Relaxed structures: Ga2TeSe

A uniaxial stress strained Ga2TeSe along [11-20]. Positive strain is tensile. The atoms and the rest of the lattice relaxed, so that the only stress is the imposed one.

Ga2TeSe (P-6m2), -0.8% uniaxial strain along [11-20], relaxed in PBE+D3(BJ) (GPAW):
{"group": "Amm2", "cell": {"a": 16.32, "b": 3.902, "c": 6.826}, "sites": [["Ga", "4c", 0.0753, 0, 0.0002], ["Ga", "4c", 0.4253, 0, 0.6667], ["Se", "4c", 0.1437, 0, 0.6677], ["Te", "4c", 0.3424, 0, 0.9987]]}

Ga2TeSe (P-6m2), -1.6% uniaxial strain along [11-20], relaxed in PBE+D3(BJ) (GPAW):
{"group": "Amm2", "cell": {"a": 16.345, "b": 3.87, "c": 6.838}, "sites": [["Ga", "4c", 0.0752, 0, 0.0004], ["Ga", "4c", 0.4254, 0, 0.6666], ["Se", "4c", 0.1439, 0, 0.6688], ["Te", "4c", 0.3423, 0, 0.9975]]}

Ga2TeSe (P-6m2), -2.4% uniaxial strain along [11-20], relaxed in PBE+D3(BJ) (GPAW):
{"group": "Amm2", "cell": {"a": 16.371, "b": 3.839, "c": 6.85}, "sites": [["Ga", "4c", 0.075, 0, 0.0005], ["Ga", "4c", 0.4256, 0, 0.6666], ["Se", "4c", 0.144, 0, 0.6699], ["Te", "4c", 0.3422, 0, 0.9962]]}

Ga2TeSe (P-6m2), -2.4% uniaxial strain along [11-20], other dimensions held, relaxed in PBE+D3(BJ) (GPAW):
{"group": "Amm2", "cell": {"a": 16.277, "b": 3.839, "c": 6.813}, "sites": [["Ga", "4c", 0.0753, 0, 0.0005], ["Ga", "4c", 0.4253, 0, 0.6665], ["Se", "4c", 0.1449, 0, 0.6695], ["Te", "4c", 0.3412, 0, 0.9968]]}
